Relaxed structures: Pd3In

In Pd3In, one Pd atom in 24 (site 2 of 2) was replaced by Sc, Rh or Re. All runs used one cell of 32 atoms, in which the atoms and the lattice relaxed.

Sc substituting for Pd (site 2 of 2) in Pd3In (I4/mmm), 1 in 24, relaxed in r2SCAN:
{"group": "I-4m2", "cell": {"a": 8.165, "c": 15.526}, "sites": [["In", "8i", 0, 0.2356, 0.6187], ["In", "8i", 0, 0.2472, 0.1258], ["Pd", "2a", 0, 0, 0], ["Pd", "2b", 0, 0, 0.5], ["Pd", "2c", 0, 0.5, 0.25], ["Pd", "4e", 0, 0, 0.2471], ["Pd", "4f", 0, 0.5, 0.0024], ["Pd", "8g", 0.2467, 0.2467, 0], ["Pd", "8h", 0.244, 0.256, 0.75], ["Pd", "8i", 0, 0.2536, 0.3732], ["Pd", "8i", 0, 0.2642, 0.8755], ["Sc", "2d", 0, 0.5, 0.75]]}

Sc substituting for Pd (site 2 of 2) in Pd3In (I4/mmm), 1 in 24, relaxed in PBEsol:
{"group": "I-4m2", "cell": {"a": 8.104, "c": 15.412}, "sites": [["In", "8i", 0, 0.2364, 0.6192], ["In", "8i", 0, 0.2473, 0.1258], ["Pd", "2a", 0, 0, 0], ["Pd", "2b", 0, 0, 0.5], ["Pd", "2c", 0, 0.5, 0.25], ["Pd", "4e", 0, 0, 0.2476], ["Pd", "4f", 0, 0.5, 0.0018], ["Pd", "8g", 0.247, 0.247, 0], ["Pd", "8h", 0.2447, 0.2553, 0.75], ["Pd", "8i", 0, 0.2537, 0.3734], ["Pd", "8i", 0, 0.2625, 0.8756], ["Sc", "2d", 0, 0.5, 0.75]]}

Rh substituting for Pd (site 2 of 2) in Pd3In (I4/mmm), 1 in 24, relaxed in r2SCAN:
{"group": "I-4m2", "cell": {"a": 8.224, "c": 15.089}, "sites": [["In", "8i", 0, 0.25, 0.1256], ["In", "8i", 0, 0.251, 0.6251], ["Pd", "2a", 0, 0, 0], ["Pd", "2b", 0, 0, 0.5], ["Pd", "2c", 0, 0.5, 0.25], ["Pd", "4e", 0, 0, 0.2501], ["Pd", "4f", 0, 0.5, 0.0007], ["Pd", "8g", 0.2497, 0.2497, 0], ["Pd", "8h", 0.249, 0.251, 0.75], ["Pd", "8i", 0, 0.2498, 0.3748], ["Pd", "8i", 0, 0.2509, 0.8747], ["Rh", "2d", 0, 0.5, 0.75]]}

Rh substituting for Pd (site 2 of 2) in Pd3In (I4/mmm), 1 in 24, relaxed in PBEsol:
{"group": "I-4m2", "cell": {"a": 8.15, "c": 15.041}, "sites": [["In", "8i", 0, 0.2495, 0.8749], ["In", "8i", 0, 0.25, 0.3755], ["Pd", "2b", 0, 0, 0.5], ["Pd", "2c", 0, 0.5, 0.25], ["Pd", "2d", 0, 0.5, 0.75], ["Pd", "4e", 0, 0, 0.2507], ["Pd", "4f", 0, 0.5, 0.5], ["Pd", "8g", 0.2487, 0.2487, 0], ["Pd", "8h", 0.2496, 0.2504, 0.25], ["Pd", "8i", 0, 0.2489, 0.1247], ["Pd", "8i", 0, 0.2501, 0.6248], ["Rh", "2a", 0, 0, 0]]}

Re substituting for Pd (site 2 of 2) in Pd3In (I4/mmm), 1 in 24, relaxed in r2SCAN:
{"group": "I-4m2", "cell": {"a": 8.16, "c": 15.37}, "sites": [["In", "8i", 0, 0.2416, 0.6207], ["In", "8i", 0, 0.2485, 0.1271], ["Pd", "2a", 0, 0, 0], ["Pd", "2b", 0, 0, 0.5], ["Pd", "2c", 0, 0.5, 0.25], ["Pd", "4e", 0, 0, 0.2477], ["Pd", "4f", 0, 0.5, 0.0041], ["Pd", "8g", 0.2473, 0.2473, 0], ["Pd", "8h", 0.2414, 0.2586, 0.75], ["Pd", "8i", 0, 0.2515, 0.3731], ["Pd", "8i", 0, 0.2634, 0.8746], ["Re", "2d", 0, 0.5, 0.75]]}

Re substituting for Pd (site 2 of 2) in Pd3In (I4/mmm), 1 in 24, relaxed in PBEsol:
{"group": "I-4m2", "cell": {"a": 8.096, "c": 15.291}, "sites": [["In", "8i", 0, 0.2415, 0.6207], ["In", "8i", 0, 0.2486, 0.1271], ["Pd", "2a", 0, 0, 0], ["Pd", "2b", 0, 0, 0.5], ["Pd", "2c", 0, 0.5, 0.25], ["Pd", "4e", 0, 0, 0.2479], ["Pd", "4f", 0, 0.5, 0.0036], ["Pd", "8g", 0.2472, 0.2472, 0], ["Pd", "8h", 0.2417, 0.2583, 0.75], ["Pd", "8i", 0, 0.2517, 0.3732], ["Pd", "8i", 0, 0.2628, 0.8747], ["Re", "2d", 0, 0.5, 0.75]]}

Re substituting for Pd (site 2 of 2) in Pd3In (I4/mmm), 1 in 24, relaxed in r2SCAN+SOC:
{"group": "I-4m2", "cell": {"a": 8.161, "c": 15.369}, "sites": [["In", "8i", 0, 0.2416, 0.6207], ["In", "8i", 0, 0.2484, 0.127], ["Pd", "2a", 0, 0, 0], ["Pd", "2b", 0, 0, 0.5], ["Pd", "2c", 0, 0.5, 0.25], ["Pd", "4e", 0, 0, 0.2477], ["Pd", "4f", 0, 0.5, 0.0039], ["Pd", "8g", 0.2473, 0.2473, 0], ["Pd", "8h", 0.2417, 0.2583, 0.75], ["Pd", "8i", 0, 0.2515, 0.3731], ["Pd", "8i", 0, 0.2632, 0.8746], ["Re", "2d", 0, 0.5, 0.75]]}
